Relaxed structures from a DFT study of interstitial O in MoSe2 (P63/mmc)

They can include metastable forms and reference structures, such as a clean host or a free molecule. Learned potentials proposed many of the starting structures, and made any amorphous part.

A periodic cell (Mo18OSe36, charge -2), relaxed in r2SCAN+rVV10:
55
Lattice="9.916 0 0 4.958 8.5875 0 0 0 13.0926" pbc="T T T"
Se 8.156 1.01 1.547
Se 1.748 1.009 1.577
Se 4.965 0.964 1.58
Se 3.308 3.823 1.586
Se 6.645 3.836 1.61
Se 9.916 3.832 1.551
Se 4.954 6.558 1.554
Se 8.28 6.674 1.555
Se 11.547 6.663 1.583
O 0.002 0.001 3.249
Mo 3.358 1.937 3.259
Mo 6.575 1.928 3.26
Mo 9.903 2.009 3.258
Mo 4.959 4.721 3.258
Mo 11.538 4.742 3.257
Mo 8.338 4.81 3.256
Mo 6.687 7.577 3.251
Mo 9.887 7.629 3.252
Mo 13.152 7.597 3.251
Se 1.752 1.007 4.943
Se 4.968 0.953 4.933
Se 3.315 3.822 4.93
Se 6.648 3.835 4.908
Se 11.549 6.668 4.922
Se 8.17 1.012 4.96
Se 9.915 3.835 4.96
Se 4.95 6.566 4.962
Se 8.283 6.677 4.953
Se 3.307 1.911 8.131
Se 6.605 1.914 8.133
Se 9.909 1.908 8.144
Se 4.954 4.767 8.136
Se 8.258 4.768 8.138
Se 11.572 4.771 8.149
Se 6.607 7.63 8.148
Se 9.911 7.635 8.148
Se 13.227 7.635 8.143
Mo 1.663 0.966 9.805
Mo 4.954 0.969 9.803
Mo 8.263 0.957 9.802
Mo 3.318 3.803 9.805
Mo 6.614 3.821 9.804
Mo 9.911 3.821 9.803
Mo 4.958 6.677 9.807
Mo 8.267 6.669 9.806
Mo 11.578 6.692 9.804
Se 3.311 1.908 11.479
Se 6.608 1.91 11.472
Se 9.91 1.907 11.464
Se 4.959 4.764 11.476
Se 8.262 4.763 11.472
Se 11.57 4.771 11.458
Se 6.608 7.631 11.462
Se 9.914 7.639 11.462
Se 13.226 7.638 11.467

A periodic cell (Mo18OSe36), relaxed in r2SCAN+rVV10:
55
Lattice="9.916 0 0 4.958 8.5875 0 0 0 13.0926" pbc="T T T"
Se 8.159 1.022 1.548
Se 4.964 6.557 1.55
Se 4.964 0.946 1.6
Se 1.755 1.016 1.56
Se 3.301 3.826 1.598
Se 6.623 3.826 1.594
Se 9.92 3.84 1.576
Se 8.283 6.673 1.573
Se 11.568 6.678 1.565
Mo 3.333 1.923 3.257
Mo 6.577 1.93 3.257
Mo 9.918 1.978 3.259
Mo 4.96 4.728 3.258
Mo 8.281 4.782 3.258
Mo 11.553 4.79 3.258
Mo 6.674 7.598 3.257
Mo 9.925 7.606 3.257
Mo 13.161 7.598 3.255
O 4.956 8.584 3.256
Se 4.964 0.945 4.915
Se 3.302 3.826 4.916
Se 6.624 3.825 4.921
Se 9.921 3.84 4.941
Se 8.284 6.672 4.941
Se 11.569 6.679 4.948
Se 1.762 1.015 4.958
Se 8.162 1.02 4.962
Se 4.964 6.558 4.966
Se 3.307 1.909 8.144
Se 6.607 1.909 8.143
Se 9.915 1.907 8.147
Se 4.957 4.769 8.142
Se 8.262 4.769 8.147
Se 11.565 4.771 8.146
Se 6.608 7.634 8.147
Se 9.915 7.631 8.147
Se 13.222 7.634 8.147
Mo 1.659 0.959 9.803
Mo 4.963 0.958 9.804
Mo 8.265 0.96 9.803
Mo 3.31 3.821 9.803
Mo 6.612 3.819 9.803
Mo 9.919 3.819 9.804
Mo 4.962 6.681 9.803
Mo 8.266 6.683 9.802
Mo 11.573 6.684 9.803
Se 3.307 1.909 11.463
Se 6.608 1.909 11.463
Se 9.915 1.906 11.46
Se 4.956 4.767 11.464
Se 8.261 4.77 11.459
Se 11.567 4.77 11.459
Se 6.609 7.633 11.459
Se 9.914 7.63 11.46
Se 13.222 7.633 11.459

A periodic cell (Mo18OSe36, charge +2), relaxed in r2SCAN+rVV10:
55
Lattice="9.916 0 0 4.958 8.5875 0 0 0 13.0926" pbc="T T T"
Se 1.657 0.948 1.589
Se 4.955 0.948 1.61
Se 8.259 0.947 1.589
Se 3.311 3.816 1.598
Se 6.612 3.817 1.596
Se 9.917 3.828 1.636
Se 4.959 6.673 1.602
Se 8.265 6.674 1.599
Se 11.569 6.674 1.597
Mo 9.912 1.875 3.248
Mo 3.29 1.905 3.257
Mo 6.608 1.904 3.251
Mo 4.955 4.756 3.26
Mo 8.223 4.78 3.27
Mo 11.601 4.779 3.268
Mo 6.612 7.626 3.25
Mo 9.913 7.615 3.262
Mo 13.213 7.624 3.251
Se 1.658 0.935 4.908
Se 8.253 0.936 4.9
Se 4.958 0.953 4.909
Se 3.321 3.812 4.922
Se 6.598 3.807 4.923
Se 9.918 3.827 4.854
Se 4.961 6.678 4.908
Se 8.254 6.695 4.926
Se 11.581 6.692 4.925
Se 9.928 2.632 7.072
Se 3.239 1.862 8.204
Se 6.661 1.86 8.21
Se 4.957 4.762 8.189
Se 8.179 4.828 8.174
Se 11.652 4.829 8.175
Se 9.916 7.633 8.175
Se 6.569 7.663 8.2
Se 13.254 7.66 8.217
O 9.919 1.702 8.902
Mo 9.929 3.64 9.69
Mo 4.951 0.937 9.846
Mo 3.313 3.792 9.838
Mo 6.614 3.792 9.837
Mo 8.246 6.71 9.846
Mo 1.617 0.918 9.93
Mo 8.3 0.928 9.93
Mo 4.968 6.674 9.879
Mo 11.577 6.7 9.853
Se 8.332 4.719 11.399
Se 11.501 4.707 11.407
Se 3.3 1.886 11.526
Se 6.598 1.882 11.522
Se 4.963 4.731 11.513
Se 9.909 7.616 11.51
Se 13.208 7.602 11.547
Se 9.915 1.911 11.628
Se 6.623 7.6 11.562

A periodic cell (Mo18OSe36, charge -1, atomic moments summing to 0.9 μB), relaxed in r2SCAN+rVV10:
55
Lattice="9.916 0 0 4.958 8.5875 0 0 0 13.0926" pbc="T T T"
Se 8.163 1.011 1.549
Se 1.755 1.015 1.569
Se 4.967 0.955 1.591
Se 3.306 3.827 1.594
Se 6.635 3.832 1.602
Se 9.919 3.837 1.565
Se 4.957 6.562 1.552
Se 8.282 6.673 1.564
Se 11.554 6.67 1.574
Mo 3.348 1.931 3.257
Mo 6.578 1.93 3.257
Mo 9.912 1.995 3.259
Mo 4.961 4.727 3.258
Mo 8.311 4.796 3.257
Mo 11.542 4.767 3.258
Mo 6.683 7.587 3.254
Mo 9.903 7.616 3.255
Mo 13.152 7.593 3.256
O 4.955 8.584 3.252
Se 1.756 1.011 4.945
Se 4.968 0.95 4.921
Se 3.308 3.826 4.921
Se 6.636 3.83 4.913
Se 8.283 6.673 4.947
Se 11.553 6.672 4.938
Se 8.166 1.011 4.959
Se 9.918 3.837 4.95
Se 4.955 6.564 4.965
Se 3.307 1.91 8.14
Se 6.606 1.91 8.139
Se 9.914 1.907 8.146
Se 4.956 4.769 8.14
Se 8.261 4.77 8.145
Se 11.568 4.771 8.147
Se 6.607 7.632 8.147
Se 9.914 7.633 8.147
Se 13.223 7.633 8.146
Mo 1.659 0.96 9.804
Mo 4.961 0.962 9.804
Mo 8.265 0.959 9.803
Mo 3.313 3.817 9.804
Mo 6.612 3.82 9.803
Mo 9.917 3.82 9.804
Mo 4.961 6.68 9.805
Mo 8.266 6.681 9.804
Mo 11.575 6.685 9.804
Se 3.308 1.909 11.468
Se 6.608 1.909 11.467
Se 9.914 1.906 11.462
Se 4.957 4.766 11.469
Se 8.262 4.768 11.463
Se 11.568 4.77 11.46
Se 6.608 7.632 11.462
Se 9.915 7.633 11.462
Se 13.222 7.634 11.462

A periodic cell (Mo18OSe36, charge +1, atomic moments summing to 0.8 μB), relaxed in r2SCAN+rVV10:
55
Lattice="9.916 0 0 4.958 8.5875 0 0 0 13.0926" pbc="T T T"
Se 1.674 0.94 1.548
Se 8.24 0.939 1.549
Se 4.954 0.952 1.579
Se 3.314 3.821 1.569
Se 6.605 3.819 1.567
Se 9.917 3.824 1.59
Se 4.959 6.67 1.569
Se 8.27 6.676 1.57
Se 11.561 6.676 1.569
Mo 3.297 1.911 3.227
Mo 6.605 1.91 3.223
Mo 9.914 1.855 3.184
Mo 4.957 4.759 3.24
Mo 8.224 4.776 3.232
Mo 11.603 4.776 3.23
Mo 6.62 7.619 3.213
Mo 9.912 7.621 3.238
Mo 13.209 7.617 3.215
Se 8.252 0.925 4.846
Se 9.92 3.793 4.791
Se 1.661 0.922 4.852
Se 4.957 0.959 4.887
Se 3.314 3.817 4.9
Se 6.606 3.811 4.901
Se 4.961 6.684 4.881
Se 8.257 6.684 4.896
Se 11.575 6.685 4.894
Se 9.927 2.533 6.911
Se 3.233 1.875 8.232
Se 6.67 1.875 8.233
Se 4.956 4.742 8.226
Se 9.916 7.614 8.203
Se 6.579 7.667 8.229
Se 13.251 7.662 8.23
Se 8.276 4.74 8.25
Se 11.553 4.742 8.253
O 9.914 1.862 8.901
Mo 4.955 0.933 9.859
Mo 1.583 0.965 9.94
Mo 8.328 0.963 9.935
Mo 3.296 3.79 9.88
Mo 6.625 3.792 9.879
Mo 4.964 6.668 9.883
Mo 8.261 6.682 9.876
Mo 11.573 6.682 9.876
Mo 9.918 3.728 9.952
Se 3.3 1.873 11.533
Se 6.606 1.87 11.53
Se 4.959 4.74 11.532
Se 8.269 4.763 11.539
Se 11.564 4.76 11.539
Se 6.617 7.616 11.546
Se 9.916 7.623 11.523
Se 13.218 7.613 11.542
Se 9.907 1.883 11.694

A periodic cell (Mo18OSe36, charge -2), relaxed in r2SCAN+rVV10:
55
Lattice="9.916 0 0 4.958 8.5875 0 0 0 13.0926" pbc="T T T"
O 14.853 8.564 0.026
Se 8.292 0.945 1.591
Se 1.641 0.954 1.602
Se 4.962 0.972 1.638
Se 3.32 3.82 1.639
Se 6.604 3.819 1.639
Se 9.918 3.815 1.62
Se 4.959 6.735 1.576
Se 8.262 6.685 1.621
Se 11.57 6.684 1.623
Mo 3.299 1.907 3.313
Mo 6.612 1.91 3.313
Mo 9.914 1.897 3.274
Mo 4.958 4.778 3.313
Mo 8.261 4.768 3.278
Mo 11.565 4.766 3.277
Mo 6.595 7.641 3.27
Mo 9.911 7.637 3.277
Mo 13.228 7.638 3.269
Se 1.645 0.952 4.942
Se 8.275 0.952 4.937
Se 9.919 3.822 4.936
Se 4.96 6.697 4.936
Se 8.266 6.683 4.931
Se 11.566 6.681 4.93
Se 4.961 0.951 4.953
Se 3.301 3.828 4.95
Se 6.623 3.828 4.952
Se 4.955 4.767 8.149
Se 8.253 4.761 8.135
Se 11.573 4.759 8.135
Se 6.599 7.635 8.148
Se 9.912 7.636 8.131
Se 13.229 7.636 8.141
Se 3.307 1.907 8.154
Se 6.609 1.904 8.153
Se 9.913 1.892 8.15
Mo 8.276 0.944 9.815
Mo 1.648 0.95 9.816
Mo 4.963 0.951 9.808
Mo 3.309 3.821 9.808
Mo 6.614 3.82 9.808
Mo 9.916 3.811 9.778
Mo 4.958 6.691 9.811
Mo 8.262 6.679 9.775
Mo 11.576 6.681 9.771
Se 8.269 4.771 11.449
Se 11.557 4.771 11.447
Se 9.915 7.616 11.448
Se 3.305 1.904 11.463
Se 6.611 1.902 11.465
Se 9.914 1.868 11.496
Se 4.956 4.773 11.465
Se 6.588 7.639 11.488
Se 13.233 7.634 11.487

A periodic cell (Mo18OSe36, charge -2), relaxed in r2SCAN+rVV10:
55
Lattice="9.916 0 0 4.958 8.5875 0 0 0 13.0926" pbc="T T T"
Se 1.648 0.928 1.62
Se 8.244 0.951 1.649
Se 3.291 3.802 1.627
Se 9.893 3.795 1.649
Se 8.25 6.613 1.635
Se 4.936 6.66 1.628
Se 11.543 6.668 1.627
Se 4.983 0.963 1.653
Se 6.601 3.796 1.653
Mo 3.298 1.883 3.282
Mo 6.601 1.9 3.34
Mo 9.911 1.881 3.305
Mo 8.242 4.733 3.336
Mo 4.935 4.75 3.293
Mo 11.552 4.753 3.288
Mo 6.603 7.598 3.277
Mo 9.889 7.613 3.289
Mo 13.196 7.615 3.288
Se 1.655 0.921 4.941
Se 3.287 3.797 4.946
Se 4.939 6.667 4.939
Se 11.549 6.665 4.945
Se 4.935 0.931 4.96
Se 8.263 0.927 4.968
Se 6.578 3.81 4.984
Se 9.92 3.792 4.963
Se 8.248 6.662 4.955
Se 4.971 4.737 8.143
Se 11.55 4.717 8.115
Se 13.229 7.615 8.116
Se 3.311 1.865 8.168
Se 6.608 1.878 8.183
Se 9.91 1.876 8.16
Se 8.267 4.747 8.177
Se 6.622 7.606 8.166
Se 9.895 7.614 8.155
Mo 11.569 6.647 9.712
Mo 1.649 0.929 9.821
Mo 4.947 0.904 9.849
Mo 8.271 0.918 9.816
Mo 3.3 3.81 9.78
Mo 6.617 3.798 9.829
Mo 9.923 3.784 9.815
Mo 4.942 6.652 9.782
Mo 8.281 6.684 9.847
Se 11.56 4.786 11.439
Se 13.172 7.585 11.445
Se 3.288 1.931 11.452
Se 6.617 1.876 11.482
Se 9.91 1.874 11.477
Se 4.945 4.749 11.457
Se 8.27 4.748 11.485
Se 6.563 7.592 11.458
Se 9.784 7.687 11.658
O 8.577 8.33 12.959

A periodic cell (Mo38OSe76, charge -1, atomic moments summing to 0.9 μB), relaxed in r2SCAN+rVV10:
115
Lattice="-11.5687 -8.5875 0 -13.2214 5.725 0 -6.6107 0 -13.0926" pbc="T T T"
Se -16.418 -7.571 -11.522
Se -24.786 -4.773 -11.478
Se -14.861 -4.75 -11.483
Se -21.487 -4.746 -11.483
Se -18.174 -4.741 -11.51
Se -26.417 -1.91 -11.484
Se -23.132 -1.908 -11.484
Se -19.825 -1.903 -11.479
Se -16.516 -1.909 -11.48
Se -13.222 -1.905 -11.483
Se -9.934 -1.92 -11.504
Se -21.5 0.94 -11.482
Se -18.163 0.941 -11.479
Se -14.874 0.949 -11.483
Se -24.791 0.951 -11.48
Se -11.583 0.951 -11.481
Se -8.362 1.017 -11.527
Se -19.831 3.695 -11.522
Se -16.501 3.805 -11.511
Mo -18.171 -6.588 -9.822
Mo -14.812 -6.645 -9.819
Mo -26.443 -3.827 -9.821
Mo -23.137 -3.806 -9.82
Mo -19.811 -3.805 -9.82
Mo -16.535 -3.811 -9.819
Mo -13.219 -3.806 -9.819
Mo -24.776 -0.956 -9.819
Mo -21.486 -0.958 -9.82
Mo -18.165 -0.955 -9.819
Mo -14.868 -0.951 -9.819
Mo -11.567 -0.97 -9.819
Mo -8.327 -0.993 -9.821
O -6.609 0.002 -9.824
Mo -19.835 1.844 -9.819
Mo -23.154 1.917 -9.819
Mo -16.508 1.92 -9.82
Mo -13.227 1.903 -9.82
Mo -9.965 1.947 -9.822
Mo -18.103 4.734 -9.821
Se -14.862 -4.751 -8.154
Se -11.57 -4.773 -8.158
Se -21.488 -4.748 -8.158
Se -26.418 -1.911 -8.156
Se -23.133 -1.908 -8.155
Se -19.826 -1.903 -8.16
Se -16.517 -1.909 -8.157
Se -13.222 -1.906 -8.154
Se -21.5 0.939 -8.157
Se -18.162 0.941 -8.16
Se -14.873 0.95 -8.157
Se -11.582 0.952 -8.16
Se -13.218 3.814 -8.163
Se -16.421 -7.572 -8.118
Se -18.174 -4.743 -8.13
Se -9.933 -1.919 -8.135
Se -8.36 1.018 -8.119
Se -19.83 3.697 -8.118
Se -16.502 3.806 -8.132
Se -18.178 -6.677 -4.939
Se -14.871 -6.678 -4.937
Se -11.566 -6.679 -4.932
Se -23.138 -3.816 -4.932
Se -19.833 -3.815 -4.934
Se -16.525 -3.815 -4.936
Se -13.22 -3.817 -4.934
Se -9.916 -3.817 -4.935
Se -21.485 -0.954 -4.933
Se -18.178 -0.954 -4.935
Se -14.87 -0.954 -4.935
Se -11.567 -0.954 -4.934
Se -8.261 -0.953 -4.938
Se -4.959 -0.953 -4.938
Se -19.83 1.903 -4.935
Se -16.526 1.909 -4.933
Se -13.221 1.911 -4.933
Se -9.917 1.911 -4.935
Se -14.874 4.774 -4.931
Mo -13.221 -7.631 -3.269
Mo -21.486 -4.77 -3.272
Mo -18.179 -4.771 -3.275
Mo -14.874 -4.774 -3.275
Mo -11.568 -4.773 -3.272
Mo -8.264 -4.771 -3.272
Mo -23.136 -1.909 -3.27
Mo -19.83 -1.908 -3.274
Mo -16.525 -1.907 -3.274
Mo -13.22 -1.909 -3.273
Mo -9.914 -1.909 -3.274
Mo -6.611 -1.912 -3.277
Mo -18.179 0.953 -3.272
Mo -14.874 0.952 -3.273
Mo -11.569 0.954 -3.274
Mo -8.262 0.955 -3.277
Mo -4.958 0.956 -3.277
Mo -16.528 3.817 -3.274
Mo -13.221 3.818 -3.27
Se -14.878 -6.677 -1.612
Se -11.567 -6.68 -1.607
Se -23.137 -3.815 -1.608
Se -19.831 -3.815 -1.613
Se -16.525 -3.815 -1.614
Se -13.223 -3.818 -1.612
Se -9.917 -3.815 -1.611
Se -6.61 -3.817 -1.612
Se -21.481 -0.952 -1.61
Se -18.178 -0.955 -1.611
Se -14.872 -0.954 -1.612
Se -11.568 -0.954 -1.612
Se -8.262 -0.952 -1.615
Se -4.961 -0.952 -1.615
Se -16.525 1.909 -1.611
Se -13.221 1.907 -1.612
Se -9.915 1.909 -1.613
Se -6.61 1.911 -1.615
Se -14.875 4.773 -1.61

A periodic cell (Mo38OSe76), relaxed in r2SCAN+rVV10:
115
Lattice="-11.5687 -8.5875 0 -13.2214 5.725 0 -6.6107 0 -13.0926" pbc="T T T"
Se -16.411 -7.566 -11.52
Se -24.793 -4.771 -11.478
Se -18.175 -4.755 -11.504
Se -21.496 -4.745 -11.479
Se -14.856 -4.747 -11.481
Se -26.414 -1.907 -11.48
Se -23.135 -1.908 -11.488
Se -19.827 -1.911 -11.478
Se -16.518 -1.914 -11.481
Se -13.216 -1.897 -11.479
Se -9.927 -1.914 -11.503
Se -21.496 0.932 -11.479
Se -18.164 0.931 -11.481
Se -24.784 0.96 -11.477
Se -14.882 0.951 -11.481
Se -11.594 0.957 -11.48
Se -8.375 1.022 -11.522
Se -19.829 3.684 -11.52
Se -16.511 3.809 -11.505
Mo -18.177 -6.605 -9.818
Mo -14.814 -6.645 -9.819
Mo -26.448 -3.824 -9.82
Mo -23.145 -3.801 -9.819
Mo -19.818 -3.819 -9.819
Mo -16.531 -3.82 -9.819
Mo -13.212 -3.799 -9.819
Mo -24.771 -0.952 -9.819
Mo -21.491 -0.969 -9.819
Mo -18.166 -0.968 -9.819
Mo -14.873 -0.954 -9.819
Mo -11.559 -0.957 -9.818
Mo -8.324 -0.99 -9.819
O -6.609 0 -9.819
Mo -19.829 1.841 -9.818
Mo -23.138 1.921 -9.818
Mo -16.524 1.917 -9.819
Mo -13.238 1.906 -9.819
Mo -9.971 1.943 -9.819
Mo -18.113 4.735 -9.819
Se -11.564 -4.764 -8.16
Se -21.495 -4.745 -8.159
Se -14.856 -4.747 -8.158
Se -26.414 -1.907 -8.159
Se -23.137 -1.908 -8.15
Se -19.828 -1.911 -8.161
Se -16.519 -1.915 -8.157
Se -13.217 -1.899 -8.158
Se -21.496 0.931 -8.159
Se -18.163 0.93 -8.157
Se -14.881 0.951 -8.158
Se -11.594 0.958 -8.157
Se -13.225 3.816 -8.161
Se -16.41 -7.566 -8.117
Se -18.175 -4.753 -8.133
Se -9.926 -1.914 -8.132
Se -8.374 1.022 -8.117
Se -19.827 3.685 -8.117
Se -16.511 3.81 -8.134
Se -18.179 -6.678 -4.936
Se -14.87 -6.678 -4.932
Se -11.567 -6.68 -4.929
Se -23.139 -3.816 -4.93
Se -19.834 -3.816 -4.932
Se -16.525 -3.815 -4.933
Se -13.219 -3.818 -4.932
Se -9.916 -3.817 -4.932
Se -21.485 -0.955 -4.931
Se -18.177 -0.954 -4.933
Se -14.872 -0.953 -4.933
Se -11.568 -0.954 -4.932
Se -8.261 -0.954 -4.935
Se -4.959 -0.953 -4.936
Se -19.832 1.903 -4.933
Se -16.526 1.909 -4.931
Se -13.221 1.911 -4.931
Se -9.918 1.911 -4.933
Se -14.873 4.774 -4.929
Mo -13.221 -7.632 -3.269
Mo -21.486 -4.77 -3.272
Mo -18.179 -4.77 -3.275
Mo -14.873 -4.77 -3.274
Mo -11.568 -4.771 -3.272
Mo -8.262 -4.771 -3.273
Mo -23.135 -1.908 -3.27
Mo -19.83 -1.907 -3.274
Mo -16.525 -1.907 -3.274
Mo -13.22 -1.909 -3.274
Mo -9.915 -1.907 -3.275
Mo -6.61 -1.909 -3.276
Mo -18.178 0.954 -3.273
Mo -14.873 0.954 -3.273
Mo -11.569 0.954 -3.273
Mo -8.263 0.956 -3.276
Mo -4.958 0.956 -3.277
Mo -16.527 3.819 -3.273
Mo -13.221 3.817 -3.269
Se -14.878 -6.677 -1.615
Se -11.567 -6.68 -1.611
Se -23.137 -3.816 -1.611
Se -19.832 -3.816 -1.616
Se -16.526 -3.816 -1.615
Se -13.222 -3.818 -1.614
Se -9.915 -3.815 -1.614
Se -6.61 -3.816 -1.615
Se -21.479 -0.952 -1.613
Se -18.177 -0.955 -1.615
Se -14.872 -0.954 -1.614
Se -11.569 -0.955 -1.615
Se -8.262 -0.953 -1.617
Se -4.96 -0.952 -1.617
Se -16.526 1.909 -1.615
Se -13.221 1.906 -1.613
Se -9.916 1.907 -1.615
Se -6.611 1.91 -1.617
Se -14.875 4.771 -1.611

A periodic cell (Mo38OSe76, charge -1, atomic moments summing to 0.8 μB), relaxed in r2SCAN+rVV10:
115
Lattice="-11.5687 -8.5875 0 -13.2214 5.725 0 -6.6107 0 -13.0926" pbc="T T T"
Se -16.414 -7.569 -11.52
Se -24.789 -4.772 -11.48
Se -21.493 -4.745 -11.482
Se -18.173 -4.746 -11.508
Se -14.857 -4.748 -11.483
Se -26.414 -1.908 -11.482
Se -23.133 -1.909 -11.488
Se -19.826 -1.908 -11.48
Se -16.516 -1.909 -11.482
Se -13.218 -1.899 -11.481
Se -9.93 -1.917 -11.505
Se -21.496 0.934 -11.482
Se -18.163 0.935 -11.482
Se -24.786 0.957 -11.479
Se -14.877 0.952 -11.483
Se -11.588 0.955 -11.483
Se -8.367 1.021 -11.524
Se -19.83 3.69 -11.521
Se -16.505 3.807 -11.506
Mo -18.176 -6.592 -9.821
Mo -14.812 -6.644 -9.82
Mo -26.445 -3.826 -9.82
Mo -23.142 -3.804 -9.82
Mo -19.814 -3.814 -9.821
Mo -16.532 -3.815 -9.82
Mo -13.213 -3.801 -9.82
Mo -24.772 -0.953 -9.82
Mo -21.49 -0.966 -9.82
Mo -18.167 -0.964 -9.82
Mo -14.87 -0.952 -9.819
Mo -11.559 -0.96 -9.819
Mo -8.328 -0.992 -9.82
O -6.608 0.001 -9.823
Mo -19.83 1.842 -9.819
Mo -23.14 1.919 -9.819
Mo -16.518 1.918 -9.819
Mo -13.233 1.905 -9.82
Mo -9.969 1.945 -9.82
Mo -18.105 4.73 -9.82
Se -11.565 -4.768 -8.16
Se -21.492 -4.746 -8.158
Se -14.857 -4.748 -8.158
Se -26.414 -1.908 -8.157
Se -23.135 -1.909 -8.152
Se -19.827 -1.908 -8.16
Se -16.517 -1.91 -8.157
Se -13.218 -1.901 -8.157
Se -21.497 0.932 -8.158
Se -18.163 0.935 -8.156
Se -14.876 0.952 -8.156
Se -11.587 0.957 -8.157
Se -13.221 3.815 -8.159
Se -16.416 -7.57 -8.12
Se -18.173 -4.747 -8.133
Se -9.929 -1.917 -8.133
Se -8.365 1.021 -8.118
Se -19.829 3.692 -8.118
Se -16.506 3.808 -8.132
Se -18.179 -6.678 -4.937
Se -14.871 -6.678 -4.935
Se -11.567 -6.68 -4.931
Se -23.139 -3.816 -4.932
Se -19.834 -3.816 -4.933
Se -16.525 -3.815 -4.933
Se -13.22 -3.818 -4.933
Se -9.916 -3.817 -4.933
Se -21.486 -0.955 -4.933
Se -18.178 -0.954 -4.935
Se -14.872 -0.953 -4.934
Se -11.568 -0.954 -4.934
Se -8.261 -0.953 -4.937
Se -4.959 -0.953 -4.937
Se -19.832 1.903 -4.935
Se -16.526 1.909 -4.933
Se -13.221 1.912 -4.934
Se -9.918 1.911 -4.934
Se -14.872 4.774 -4.93
Mo -13.221 -7.631 -3.27
Mo -21.486 -4.77 -3.271
Mo -18.179 -4.771 -3.275
Mo -14.873 -4.772 -3.274
Mo -11.568 -4.772 -3.272
Mo -8.261 -4.771 -3.274
Mo -23.136 -1.909 -3.27
Mo -19.83 -1.907 -3.274
Mo -16.525 -1.907 -3.274
Mo -13.22 -1.908 -3.274
Mo -9.915 -1.907 -3.275
Mo -6.611 -1.909 -3.277
Mo -18.179 0.953 -3.273
Mo -14.872 0.955 -3.274
Mo -11.569 0.954 -3.273
Mo -8.262 0.955 -3.276
Mo -4.958 0.956 -3.277
Mo -16.527 3.819 -3.274
Mo -13.22 3.817 -3.27
Se -14.878 -6.678 -1.613
Se -11.568 -6.68 -1.61
Se -23.137 -3.815 -1.609
Se -19.831 -3.816 -1.614
Se -16.526 -3.816 -1.614
Se -13.222 -3.817 -1.613
Se -9.915 -3.815 -1.614
Se -6.61 -3.816 -1.614
Se -21.48 -0.952 -1.612
Se -18.177 -0.955 -1.613
Se -14.872 -0.954 -1.612
Se -11.568 -0.954 -1.613
Se -8.262 -0.953 -1.616
Se -4.96 -0.953 -1.616
Se -16.526 1.909 -1.615
Se -13.221 1.907 -1.611
Se -9.915 1.907 -1.613
Se -6.61 1.91 -1.614
Se -14.875 4.771 -1.61

A periodic cell (Mo18OSe36), relaxed in HSE06:
55
Lattice="9.916 0 0 4.958 8.5875 0 0 0 13.0926" pbc="T T T"
Se 4.962 0.944 1.621
Se 1.754 1.014 1.581
Se 8.157 1.021 1.568
Se 3.299 3.825 1.619
Se 6.623 3.825 1.615
Se 9.919 3.838 1.599
Se 4.963 6.556 1.57
Se 8.282 6.672 1.597
Se 11.567 6.677 1.588
Mo 3.333 1.923 3.257
Mo 6.577 1.93 3.257
Mo 9.918 1.977 3.259
Mo 4.961 4.729 3.258
Mo 8.281 4.781 3.258
Mo 11.554 4.79 3.258
Mo 6.673 7.599 3.257
Mo 9.925 7.606 3.257
Mo 13.162 7.598 3.255
O 4.956 8.584 3.256
Se 4.962 0.943 4.894
Se 1.761 1.014 4.938
Se 8.16 1.02 4.941
Se 3.3 3.825 4.895
Se 6.623 3.825 4.9
Se 9.92 3.838 4.917
Se 4.962 6.556 4.946
Se 8.282 6.671 4.918
Se 11.569 6.678 4.924
Se 3.308 1.91 8.167
Se 6.608 1.909 8.166
Se 9.916 1.908 8.167
Se 4.958 4.77 8.166
Se 8.262 4.77 8.168
Se 11.567 4.771 8.167
Se 6.609 7.634 8.167
Se 9.916 7.633 8.168
Se 13.223 7.635 8.168
Mo 1.657 0.959 9.803
Mo 4.963 0.958 9.804
Mo 8.266 0.959 9.803
Mo 3.31 3.821 9.803
Mo 6.612 3.819 9.803
Mo 9.919 3.819 9.804
Mo 4.962 6.682 9.803
Mo 8.266 6.683 9.802
Mo 11.573 6.683 9.803
Se 3.308 1.91 11.439
Se 6.61 1.909 11.44
Se 9.916 1.907 11.439
Se 4.958 4.769 11.44
Se 8.262 4.771 11.438
Se 11.569 4.771 11.438
Se 6.611 7.634 11.439
Se 9.915 7.632 11.439
Se 13.223 7.634 11.439

A periodic cell (Mo18OSe36, charge -1, net moment 1 μB), relaxed in HSE06:
55
Lattice="9.916 0 0 4.958 8.5875 0 0 0 13.0926" pbc="T T T"
Se 1.757 1.015 1.589
Se 4.966 0.953 1.612
Se 8.162 1.009 1.575
Se 3.302 3.828 1.617
Se 6.634 3.831 1.628
Se 9.917 3.833 1.592
Se 4.957 6.564 1.576
Se 8.281 6.672 1.594
Se 11.552 6.669 1.603
Mo 3.35 1.932 3.257
Mo 6.57 1.931 3.257
Mo 9.92 1.988 3.257
Mo 4.958 4.717 3.258
Mo 8.315 4.795 3.257
Mo 11.535 4.767 3.258
Mo 6.684 7.598 3.255
Mo 9.903 7.616 3.256
Mo 13.151 7.594 3.256
O 4.954 8.582 3.254
Se 4.967 0.95 4.901
Se 1.757 1.012 4.924
Se 8.165 1.009 4.934
Se 3.304 3.827 4.898
Se 6.635 3.83 4.887
Se 9.917 3.833 4.923
Se 4.955 6.565 4.94
Se 8.282 6.672 4.918
Se 11.552 6.67 4.91
Se 3.308 1.91 8.166
Se 6.608 1.911 8.166
Se 9.916 1.908 8.167
Se 4.958 4.77 8.165
Se 8.262 4.771 8.169
Se 11.569 4.771 8.168
Se 6.609 7.634 8.167
Se 9.916 7.634 8.168
Se 13.223 7.634 8.167
Mo 1.657 0.959 9.804
Mo 4.962 0.959 9.804
Mo 8.267 0.958 9.803
Mo 3.311 3.82 9.803
Mo 6.612 3.82 9.804
Mo 9.919 3.819 9.804
Mo 4.961 6.682 9.805
Mo 8.266 6.683 9.804
Mo 11.574 6.684 9.804
Se 3.308 1.91 11.441
Se 6.61 1.909 11.441
Se 9.916 1.907 11.441
Se 4.958 4.767 11.442
Se 8.262 4.77 11.439
Se 11.57 4.771 11.439
Se 6.61 7.634 11.441
Se 9.916 7.634 11.44
Se 13.223 7.634 11.441
